Crystal record: Sn2GeSi (R-3m)

The starting structure is that of Ge (Fd-3m), with 1/2 of the Ge replaced by Sn and 1/4 of the Ge replaced by Si in one ordered arrangement.

Structure relaxed by PBEsol in the program VASP. Relaxed separately: the machine-learned potential PET-OMAD-S.

Computing times, on virtual CPUs of a shared server
Method | k-points | One run
PBEsol (VASP) | 10×10×10 | 2.8 min on 6 CPUs
PET-OMAD-S | n/a | under 1 s on 1 CPU
One run is the wall time to compute the 8-atom cell from scratch, at fixed geometry with those k-points, plus any analysis of its bands, orbitals and charges, which differs between methods.

The density of states is a broadened average over interpolated bands, and can be 20% or more from the value at the Fermi level itself.

Method | Formation energy (eV/atom) | Bulk modulus (GPa) | Density of states within 0.4 eV of E_F (states/eV per atom) | Shear modulus (GPa)
PBEsol | 0.134 | n/a | 0.15 | n/a
PET-OMAD-S | 0.128 | 52 | n/a | 22

At 0 K, local-orbital optB88-vdW in the program CP2K finds no imaginary vibration at the zone centre, though PET-OMAD-S finds a vibration that is very soft or unstable. In PBEsol it is unstable against its elements.

{"space_group": "R-3m (No. 166, hexagonal axes)", "abc_angstrom": [4.259, 4.259, 42.379], "angles": [90, 90, 120], "sites": [["Si", "6c", 0, 0, 0.1595], ["Ge", "6c", 0, 0, 0.4095], ["Sn", "6c", 0, 0, 0.0979], ["Sn", "6c", 0, 0, 0.3476]]}